Ba2CaB2Se2S4 (P-1)

Ba2CaB2Se2S4 was derived from Ba2CaB2S6 (C2/m) by replacing 33.3% of the S by Se in an ordered pattern.

VASP relaxed the cell in HSE06, with PBE PAW potentials (B, S, Ca_sv, Se, Ba_sv_GW), a 520 eV cutoff, Gaussian smearing of 0.02 eV, 25% exact exchange screened at 0.2 1/Å, and energies, forces and stresses corrected to twice the k-points along each axis by r2SCAN's change. A copy was also relaxed with r2SCAN (VASP).

Computing times, on virtual CPUs of a shared Intel Xeon server
Method | k-points | One run
HSE06 (VASP) | 3×3×2 | not given
r2SCAN (VASP) | 5×5×4 | not given
GLLB-SC (GPAW) | 5×5×4 | 8 min on 2 CPUs
r2SCAN-L (VASP) | 5×5×4 | not given
M08-SO (VASP) | 3×3×2 | not given
One run is the wall time to compute the 11-atom cell from scratch, at fixed geometry with those k-points, plus any analysis of its bands, orbitals and charges, which differs between methods. Semilocal runs correct the energies, forces and stresses of HSE06 (VASP) for a coarse k-mesh, and a single run's time leaves them out.

The formation energy's elemental references include the S8 molecule. The HSE06 k-mesh is coarse, which can put its gap about 0.05 eV off.

The crystal is triclinic (P-1). Its primitive cell in POSCAR format:
Ba2CaB2Se2S4
1.0
5.8223 -3.353 0.0323
5.8201 3.3498 -0.0815
-3.9907 -0.1209 7.1995
B S Se Ca Ba
2 4 2 1 2
Direct
0.4328 0.4671 0.2461
0.5672 0.5329 0.7539
0.265 0.2835 0.1465
0.735 0.7165 0.8535
0.7034 0.2094 0.7102
0.2966 0.7906 0.2898
0.7815 0.317 0.311
0.2185 0.683 0.689
0 0 0
0.2159 0.2007 0.7116
0.7841 0.7993 0.2884

Band gap (eV): HSE06 gives 2.88, r2SCAN gives 2.28
Formation energy (eV/atom): HSE06 gives −1.440, r2SCAN gives −1.538
Volume per atom (Å³): HSE06 gives 25.47, r2SCAN gives 25.40

In HSE06 the gap is nearly direct. M08-SO typically makes a semiconductor's gap 1.7 eV too wide. The hybrid M08-SO in the program VASP disagrees on the band gap, giving 4.68 eV. GLLB-SC in the program GPAW disagrees on the band gap, giving 3.79 eV.

At 0 K, the machine-learned potential PET-OMAD-S finds no imaginary vibration in a supercell of 44 atoms. Its HSE06 energy of mixing from Ba2CaB2S6 and Ba2CaB2Se6 in the C2/m structure is +4 meV/atom.